Relaxed structures: WRu3CoSi5

Biaxial strain was applied to WRu3CoSi5 in the (001) plane. Positive strain is tensile. The atoms and the rest of the lattice relaxed, so that the only stress is the imposed one.

WRu3CoSi5 (P4mm), relaxed in PBEsol:
{"group": "P4mm", "cell": {"a": 2.91, "c": 14.506}, "sites": [["Co", "1a", 0, 0, 0.802], ["Ru", "1a", 0, 0, 0.1919], ["Ru", "1a", 0, 0, 0.6131], ["Ru", "1a", 0, 0, 0.9906], ["Si", "1b", 0.5, 0.5, 0.092], ["Si", "1b", 0.5, 0.5, 0.2933], ["Si", "1b", 0.5, 0.5, 0.5116], ["Si", "1b", 0.5, 0.5, 0.7128], ["Si", "1b", 0.5, 0.5, 0.8905], ["W", "1a", 0, 0, 0.4023]]}

WRu3CoSi5 (P4mm), relaxed in r2SCAN+rVV10:
{"group": "P4mm", "cell": {"a": 2.906, "c": 14.49}, "sites": [["Co", "1a", 0, 0, 0.8021], ["Ru", "1a", 0, 0, 0.1915], ["Ru", "1a", 0, 0, 0.6135], ["Ru", "1a", 0, 0, 0.9904], ["Si", "1b", 0.5, 0.5, 0.0917], ["Si", "1b", 0.5, 0.5, 0.2932], ["Si", "1b", 0.5, 0.5, 0.512], ["Si", "1b", 0.5, 0.5, 0.7134], ["Si", "1b", 0.5, 0.5, 0.8897], ["W", "1a", 0, 0, 0.4025]]}

WRu3CoSi5 (P4mm), relaxed in HSE06:
{"group": "P4mm", "cell": {"a": 2.899, "c": 14.479}, "sites": [["Co", "1a", 0, 0, 0.8021], ["Ru", "1a", 0, 0, 0.1909], ["Ru", "1a", 0, 0, 0.6145], ["Ru", "1a", 0, 0, 0.9896], ["Si", "1b", 0.5, 0.5, 0.0908], ["Si", "1b", 0.5, 0.5, 0.2919], ["Si", "1b", 0.5, 0.5, 0.5132], ["Si", "1b", 0.5, 0.5, 0.7148], ["Si", "1b", 0.5, 0.5, 0.8896], ["W", "1a", 0, 0, 0.4025]]}

WRu3CoSi5 (P4mm), relaxed in HSE12s:
{"group": "P4mm", "cell": {"a": 2.891, "c": 14.416}, "sites": [["Co", "1a", 0, 0, 0.8023], ["Ru", "1a", 0, 0, 0.1906], ["Ru", "1a", 0, 0, 0.6151], ["Ru", "1a", 0, 0, 0.9893], ["Si", "1b", 0.5, 0.5, 0.09], ["Si", "1b", 0.5, 0.5, 0.2914], ["Si", "1b", 0.5, 0.5, 0.5141], ["Si", "1b", 0.5, 0.5, 0.7159], ["Si", "1b", 0.5, 0.5, 0.8887], ["W", "1a", 0, 0, 0.4026]]}

WRu3CoSi5 (P4mm), -2.4% biaxial strain in the (001) plane, relaxed in r2SCAN:
{"group": "P4mm", "cell": {"a": 2.841, "c": 14.816}, "sites": [["Co", "1a", 0, 0, 0.8026], ["Ru", "1a", 0, 0, 0.1903], ["Ru", "1a", 0, 0, 0.6143], ["Ru", "1a", 0, 0, 0.9902], ["Si", "1b", 0.5, 0.5, 0.0906], ["Si", "1b", 0.5, 0.5, 0.291], ["Si", "1b", 0.5, 0.5, 0.5141], ["Si", "1b", 0.5, 0.5, 0.7147], ["Si", "1b", 0.5, 0.5, 0.8898], ["W", "1a", 0, 0, 0.4024]]}

WRu3CoSi5 (P4mm), -2.4% biaxial strain in the (001) plane, relaxed in PBEsol:
{"group": "P4mm", "cell": {"a": 2.84, "c": 14.806}, "sites": [["Co", "1a", 0, 0, 0.8026], ["Ru", "1a", 0, 0, 0.1909], ["Ru", "1a", 0, 0, 0.6138], ["Ru", "1a", 0, 0, 0.9906], ["Si", "1b", 0.5, 0.5, 0.0909], ["Si", "1b", 0.5, 0.5, 0.2913], ["Si", "1b", 0.5, 0.5, 0.5135], ["Si", "1b", 0.5, 0.5, 0.7139], ["Si", "1b", 0.5, 0.5, 0.8904], ["W", "1a", 0, 0, 0.4022]]}

WRu3CoSi5 (P4mm), -2.4% biaxial strain in the (001) plane, relaxed in r2SCAN+rVV10:
{"group": "P4mm", "cell": {"a": 2.836, "c": 14.791}, "sites": [["Co", "1a", 0, 0, 0.8026], ["Ru", "1a", 0, 0, 0.1903], ["Ru", "1a", 0, 0, 0.6142], ["Ru", "1a", 0, 0, 0.9902], ["Si", "1b", 0.5, 0.5, 0.0906], ["Si", "1b", 0.5, 0.5, 0.291], ["Si", "1b", 0.5, 0.5, 0.5141], ["Si", "1b", 0.5, 0.5, 0.7147], ["Si", "1b", 0.5, 0.5, 0.8897], ["W", "1a", 0, 0, 0.4024]]}

WRu3CoSi5 (P4mm), -2.4% biaxial strain in the (001) plane, relaxed in HSE06:
{"group": "P4mm", "cell": {"a": 2.829, "c": 14.738}, "sites": [["Co", "1a", 0, 0, 0.8027], ["Ru", "1a", 0, 0, 0.1901], ["Ru", "1a", 0, 0, 0.6152], ["Ru", "1a", 0, 0, 0.9898], ["Si", "1b", 0.5, 0.5, 0.0902], ["Si", "1b", 0.5, 0.5, 0.2907], ["Si", "1b", 0.5, 0.5, 0.5142], ["Si", "1b", 0.5, 0.5, 0.7153], ["Si", "1b", 0.5, 0.5, 0.8895], ["W", "1a", 0, 0, 0.4024]]}

WRu3CoSi5 (P4mm), -2.4% biaxial strain in the (001) plane, relaxed in HSE12s:
{"group": "P4mm", "cell": {"a": 2.821, "c": 14.668}, "sites": [["Co", "1a", 0, 0, 0.8027], ["Ru", "1a", 0, 0, 0.1896], ["Ru", "1a", 0, 0, 0.6159], ["Ru", "1a", 0, 0, 0.9893], ["Si", "1b", 0.5, 0.5, 0.0893], ["Si", "1b", 0.5, 0.5, 0.29], ["Si", "1b", 0.5, 0.5, 0.5155], ["Si", "1b", 0.5, 0.5, 0.7167], ["Si", "1b", 0.5, 0.5, 0.8885], ["W", "1a", 0, 0, 0.4027]]}

WRu3CoSi5 (P4mm), -1.2% biaxial strain in the (001) plane, relaxed in r2SCAN:
{"group": "P4mm", "cell": {"a": 2.876, "c": 14.662}, "sites": [["Co", "1a", 0, 0, 0.8024], ["Ru", "1a", 0, 0, 0.1909], ["Ru", "1a", 0, 0, 0.6138], ["Ru", "1a", 0, 0, 0.9903], ["Si", "1b", 0.5, 0.5, 0.091], ["Si", "1b", 0.5, 0.5, 0.2919], ["Si", "1b", 0.5, 0.5, 0.5133], ["Si", "1b", 0.5, 0.5, 0.7142], ["Si", "1b", 0.5, 0.5, 0.8897], ["W", "1a", 0, 0, 0.4025]]}

WRu3CoSi5 (P4mm), -1.2% biaxial strain in the (001) plane, relaxed in PBEsol:
{"group": "P4mm", "cell": {"a": 2.875, "c": 14.652}, "sites": [["Co", "1a", 0, 0, 0.8023], ["Ru", "1a", 0, 0, 0.1914], ["Ru", "1a", 0, 0, 0.6135], ["Ru", "1a", 0, 0, 0.9905], ["Si", "1b", 0.5, 0.5, 0.0913], ["Si", "1b", 0.5, 0.5, 0.2921], ["Si", "1b", 0.5, 0.5, 0.5128], ["Si", "1b", 0.5, 0.5, 0.7135], ["Si", "1b", 0.5, 0.5, 0.8904], ["W", "1a", 0, 0, 0.4023]]}

WRu3CoSi5 (P4mm), -1.2% biaxial strain in the (001) plane, relaxed in r2SCAN+rVV10:
{"group": "P4mm", "cell": {"a": 2.871, "c": 14.638}, "sites": [["Co", "1a", 0, 0, 0.8024], ["Ru", "1a", 0, 0, 0.1909], ["Ru", "1a", 0, 0, 0.6138], ["Ru", "1a", 0, 0, 0.9903], ["Si", "1b", 0.5, 0.5, 0.091], ["Si", "1b", 0.5, 0.5, 0.2919], ["Si", "1b", 0.5, 0.5, 0.5133], ["Si", "1b", 0.5, 0.5, 0.7142], ["Si", "1b", 0.5, 0.5, 0.8897], ["W", "1a", 0, 0, 0.4025]]}

WRu3CoSi5 (P4mm), -1.2% biaxial strain in the (001) plane, relaxed in HSE06:
{"group": "P4mm", "cell": {"a": 2.864, "c": 14.598}, "sites": [["Co", "1a", 0, 0, 0.8024], ["Ru", "1a", 0, 0, 0.1906], ["Ru", "1a", 0, 0, 0.6147], ["Ru", "1a", 0, 0, 0.9897], ["Si", "1b", 0.5, 0.5, 0.0906], ["Si", "1b", 0.5, 0.5, 0.2915], ["Si", "1b", 0.5, 0.5, 0.5136], ["Si", "1b", 0.5, 0.5, 0.715], ["Si", "1b", 0.5, 0.5, 0.8895], ["W", "1a", 0, 0, 0.4024]]}

WRu3CoSi5 (P4mm), -1.2% biaxial strain in the (001) plane, relaxed in HSE12s:
{"group": "P4mm", "cell": {"a": 2.856, "c": 14.527}, "sites": [["Co", "1a", 0, 0, 0.8025], ["Ru", "1a", 0, 0, 0.1902], ["Ru", "1a", 0, 0, 0.6154], ["Ru", "1a", 0, 0, 0.9893], ["Si", "1b", 0.5, 0.5, 0.0898], ["Si", "1b", 0.5, 0.5, 0.291], ["Si", "1b", 0.5, 0.5, 0.5145], ["Si", "1b", 0.5, 0.5, 0.7162], ["Si", "1b", 0.5, 0.5, 0.8885], ["W", "1a", 0, 0, 0.4026]]}

WRu3CoSi5 (P4mm), +1.2% biaxial strain in the (001) plane, relaxed in r2SCAN:
{"group": "P4mm", "cell": {"a": 2.946, "c": 14.382}, "sites": [["Co", "1a", 0, 0, 0.8019], ["Ru", "1a", 0, 0, 0.1919], ["Ru", "1a", 0, 0, 0.6133], ["Ru", "1a", 0, 0, 0.9904], ["Si", "1b", 0.5, 0.5, 0.0926], ["Si", "1b", 0.5, 0.5, 0.2946], ["Si", "1b", 0.5, 0.5, 0.5105], ["Si", "1b", 0.5, 0.5, 0.7125], ["Si", "1b", 0.5, 0.5, 0.89], ["W", "1a", 0, 0, 0.4025]]}

WRu3CoSi5 (P4mm), +1.2% biaxial strain in the (001) plane, relaxed in PBEsol:
{"group": "P4mm", "cell": {"a": 2.945, "c": 14.378}, "sites": [["Co", "1a", 0, 0, 0.8018], ["Ru", "1a", 0, 0, 0.1923], ["Ru", "1a", 0, 0, 0.6128], ["Ru", "1a", 0, 0, 0.9906], ["Si", "1b", 0.5, 0.5, 0.0927], ["Si", "1b", 0.5, 0.5, 0.2943], ["Si", "1b", 0.5, 0.5, 0.5105], ["Si", "1b", 0.5, 0.5, 0.7121], ["Si", "1b", 0.5, 0.5, 0.8907], ["W", "1a", 0, 0, 0.4023]]}

WRu3CoSi5 (P4mm), +1.2% biaxial strain in the (001) plane, relaxed in r2SCAN+rVV10:
{"group": "P4mm", "cell": {"a": 2.941, "c": 14.356}, "sites": [["Co", "1a", 0, 0, 0.8019], ["Ru", "1a", 0, 0, 0.1919], ["Ru", "1a", 0, 0, 0.6133], ["Ru", "1a", 0, 0, 0.9904], ["Si", "1b", 0.5, 0.5, 0.0925], ["Si", "1b", 0.5, 0.5, 0.2945], ["Si", "1b", 0.5, 0.5, 0.5105], ["Si", "1b", 0.5, 0.5, 0.7126], ["Si", "1b", 0.5, 0.5, 0.8899], ["W", "1a", 0, 0, 0.4025]]}

WRu3CoSi5 (P4mm), +1.2% biaxial strain in the (001) plane, relaxed in HSE06:
{"group": "P4mm", "cell": {"a": 2.934, "c": 14.37}, "sites": [["Co", "1a", 0, 0, 0.802], ["Ru", "1a", 0, 0, 0.1913], ["Ru", "1a", 0, 0, 0.6142], ["Ru", "1a", 0, 0, 0.9896], ["Si", "1b", 0.5, 0.5, 0.0913], ["Si", "1b", 0.5, 0.5, 0.2926], ["Si", "1b", 0.5, 0.5, 0.5125], ["Si", "1b", 0.5, 0.5, 0.7143], ["Si", "1b", 0.5, 0.5, 0.8897], ["W", "1a", 0, 0, 0.4025]]}

WRu3CoSi5 (P4mm), +1.2% biaxial strain in the (001) plane, relaxed in HSE12s:
{"group": "P4mm", "cell": {"a": 2.925, "c": 14.306}, "sites": [["Co", "1a", 0, 0, 0.8021], ["Ru", "1a", 0, 0, 0.1909], ["Ru", "1a", 0, 0, 0.6149], ["Ru", "1a", 0, 0, 0.9892], ["Si", "1b", 0.5, 0.5, 0.0903], ["Si", "1b", 0.5, 0.5, 0.2919], ["Si", "1b", 0.5, 0.5, 0.5138], ["Si", "1b", 0.5, 0.5, 0.7157], ["Si", "1b", 0.5, 0.5, 0.8887], ["W", "1a", 0, 0, 0.4026]]}

WRu3CoSi5 (P4mm), +2.4% biaxial strain in the (001) plane, relaxed in r2SCAN:
{"group": "P4mm", "cell": {"a": 2.981, "c": 14.27}, "sites": [["Co", "1a", 0, 0, 0.8017], ["Ru", "1a", 0, 0, 0.1922], ["Ru", "1a", 0, 0, 0.6131], ["Ru", "1a", 0, 0, 0.9903], ["Si", "1b", 0.5, 0.5, 0.093], ["Si", "1b", 0.5, 0.5, 0.2954], ["Si", "1b", 0.5, 0.5, 0.5096], ["Si", "1b", 0.5, 0.5, 0.712], ["Si", "1b", 0.5, 0.5, 0.8901], ["W", "1a", 0, 0, 0.4025]]}

WRu3CoSi5 (P4mm), +2.4% biaxial strain in the (001) plane, relaxed in PBEsol:
{"group": "P4mm", "cell": {"a": 2.979, "c": 14.261}, "sites": [["Co", "1a", 0, 0, 0.8016], ["Ru", "1a", 0, 0, 0.1926], ["Ru", "1a", 0, 0, 0.6126], ["Ru", "1a", 0, 0, 0.9905], ["Si", "1b", 0.5, 0.5, 0.0932], ["Si", "1b", 0.5, 0.5, 0.2953], ["Si", "1b", 0.5, 0.5, 0.5095], ["Si", "1b", 0.5, 0.5, 0.7115], ["Si", "1b", 0.5, 0.5, 0.8908], ["W", "1a", 0, 0, 0.4023]]}

WRu3CoSi5 (P4mm), +2.4% biaxial strain in the (001) plane, relaxed in r2SCAN+rVV10:
{"group": "P4mm", "cell": {"a": 2.975, "c": 14.243}, "sites": [["Co", "1a", 0, 0, 0.8017], ["Ru", "1a", 0, 0, 0.1922], ["Ru", "1a", 0, 0, 0.6131], ["Ru", "1a", 0, 0, 0.9903], ["Si", "1b", 0.5, 0.5, 0.093], ["Si", "1b", 0.5, 0.5, 0.2953], ["Si", "1b", 0.5, 0.5, 0.5097], ["Si", "1b", 0.5, 0.5, 0.712], ["Si", "1b", 0.5, 0.5, 0.89], ["W", "1a", 0, 0, 0.4025]]}

WRu3CoSi5 (P4mm), +2.4% biaxial strain in the (001) plane, relaxed in HSE06:
{"group": "P4mm", "cell": {"a": 2.968, "c": 14.254}, "sites": [["Co", "1a", 0, 0, 0.8018], ["Ru", "1a", 0, 0, 0.1915], ["Ru", "1a", 0, 0, 0.6141], ["Ru", "1a", 0, 0, 0.9895], ["Si", "1b", 0.5, 0.5, 0.0921], ["Si", "1b", 0.5, 0.5, 0.294], ["Si", "1b", 0.5, 0.5, 0.5112], ["Si", "1b", 0.5, 0.5, 0.7135], ["Si", "1b", 0.5, 0.5, 0.8899], ["W", "1a", 0, 0, 0.4025]]}

WRu3CoSi5 (P4mm), +2.4% biaxial strain in the (001) plane, relaxed in HSE12s:
{"group": "P4mm", "cell": {"a": 2.96, "c": 14.187}, "sites": [["Co", "1a", 0, 0, 0.8019], ["Ru", "1a", 0, 0, 0.1911], ["Ru", "1a", 0, 0, 0.6148], ["Ru", "1a", 0, 0, 0.989], ["Si", "1b", 0.5, 0.5, 0.0912], ["Si", "1b", 0.5, 0.5, 0.2934], ["Si", "1b", 0.5, 0.5, 0.5123], ["Si", "1b", 0.5, 0.5, 0.7148], ["Si", "1b", 0.5, 0.5, 0.8889], ["W", "1a", 0, 0, 0.4026]]}

WRu3CoSi5 (P4mm), +2.4% biaxial strain in the (001) plane, other dimensions held, relaxed in r2SCAN:
{"group": "P4mm", "cell": {"a": 2.981, "c": 14.515}, "sites": [["Co", "1a", 0, 0, 0.8019], ["Ru", "1a", 0, 0, 0.1919], ["Ru", "1a", 0, 0, 0.6133], ["Ru", "1a", 0, 0, 0.9902], ["Si", "1b", 0.5, 0.5, 0.0931], ["Si", "1b", 0.5, 0.5, 0.2949], ["Si", "1b", 0.5, 0.5, 0.5099], ["Si", "1b", 0.5, 0.5, 0.7119], ["Si", "1b", 0.5, 0.5, 0.8906], ["W", "1a", 0, 0, 0.4024]]}

WRu3CoSi5 (P4mm), +2.4% biaxial strain in the (001) plane, other dimensions held, relaxed in PBEsol:
{"group": "P4mm", "cell": {"a": 2.979, "c": 14.506}, "sites": [["Co", "1a", 0, 0, 0.8018], ["Ru", "1a", 0, 0, 0.1923], ["Ru", "1a", 0, 0, 0.6128], ["Ru", "1a", 0, 0, 0.9905], ["Si", "1b", 0.5, 0.5, 0.0931], ["Si", "1b", 0.5, 0.5, 0.2947], ["Si", "1b", 0.5, 0.5, 0.5098], ["Si", "1b", 0.5, 0.5, 0.7115], ["Si", "1b", 0.5, 0.5, 0.8912], ["W", "1a", 0, 0, 0.4022]]}

WRu3CoSi5 (P4mm), +2.4% biaxial strain in the (001) plane, other dimensions held, relaxed in r2SCAN+rVV10:
{"group": "P4mm", "cell": {"a": 2.975, "c": 14.489}, "sites": [["Co", "1a", 0, 0, 0.8019], ["Ru", "1a", 0, 0, 0.1919], ["Ru", "1a", 0, 0, 0.6133], ["Ru", "1a", 0, 0, 0.9903], ["Si", "1b", 0.5, 0.5, 0.093], ["Si", "1b", 0.5, 0.5, 0.2949], ["Si", "1b", 0.5, 0.5, 0.51], ["Si", "1b", 0.5, 0.5, 0.712], ["Si", "1b", 0.5, 0.5, 0.8905], ["W", "1a", 0, 0, 0.4024]]}

WRu3CoSi5 (P4mm), +2.4% biaxial strain in the (001) plane, other dimensions held, relaxed in HSE06:
{"group": "P4mm", "cell": {"a": 2.968, "c": 14.484}, "sites": [["Co", "1a", 0, 0, 0.8018], ["Ru", "1a", 0, 0, 0.1912], ["Ru", "1a", 0, 0, 0.6143], ["Ru", "1a", 0, 0, 0.9894], ["Si", "1b", 0.5, 0.5, 0.0918], ["Si", "1b", 0.5, 0.5, 0.2932], ["Si", "1b", 0.5, 0.5, 0.5119], ["Si", "1b", 0.5, 0.5, 0.7137], ["Si", "1b", 0.5, 0.5, 0.8903], ["W", "1a", 0, 0, 0.4023]]}

WRu3CoSi5 (P4mm), +2.4% biaxial strain in the (001) plane, other dimensions held, relaxed in HSE12s:
{"group": "P4mm", "cell": {"a": 2.96, "c": 14.414}, "sites": [["Co", "1a", 0, 0, 0.802], ["Ru", "1a", 0, 0, 0.1906], ["Ru", "1a", 0, 0, 0.6153], ["Ru", "1a", 0, 0, 0.9888], ["Si", "1b", 0.5, 0.5, 0.0909], ["Si", "1b", 0.5, 0.5, 0.2925], ["Si", "1b", 0.5, 0.5, 0.5131], ["Si", "1b", 0.5, 0.5, 0.7151], ["Si", "1b", 0.5, 0.5, 0.8892], ["W", "1a", 0, 0, 0.4025]]}
